Relaxed structures: CoNi3Si4

In CoNi3Si4, every Ni atom was replaced by Ru, Pd, Ir or Pt. Each began in the structure of CoNi3Si4, and the atoms and the lattice relaxed within its symmetry.

CoIr3Si4 (Pm), relaxed in PBE (VASP):
{"group": "Pm", "cell": {"a": 5.521, "b": 3.157, "c": 6.302, "beta": 90.42}, "sites": [["Co", "1a", 0.0027, 0, 0.7888], ["Ir", "1a", 0.5036, 0, 0.7076], ["Ir", "1b", 0.4982, 0.5, 0.2995], ["Ir", "1b", 0.9969, 0.5, 0.1955], ["Si", "1a", 0.178, 0, 0.448], ["Si", "1a", 0.6878, 0, 0.0546], ["Si", "1b", 0.3068, 0.5, 0.9348], ["Si", "1b", 0.826, 0.5, 0.5711]]}

CoPd3Si4 (Pm), held on the lattice of CoNi3Si4, relaxed in PBE (VASP):
{"group": "Pm", "cell": {"a": 5.222, "b": 3.235, "c": 5.729, "beta": 90.14}, "sites": [["Co", "1a", 0.0119, 0, 0.8125], ["Pd", "1a", 0.5151, 0, 0.6847], ["Pd", "1b", 0.4917, 0.5, 0.308], ["Pd", "1b", 0.9891, 0.5, 0.1851], ["Si", "1a", 0.1613, 0, 0.4417], ["Si", "1a", 0.6798, 0, 0.0623], ["Si", "1b", 0.3055, 0.5, 0.9115], ["Si", "1b", 0.8457, 0.5, 0.5943]]}
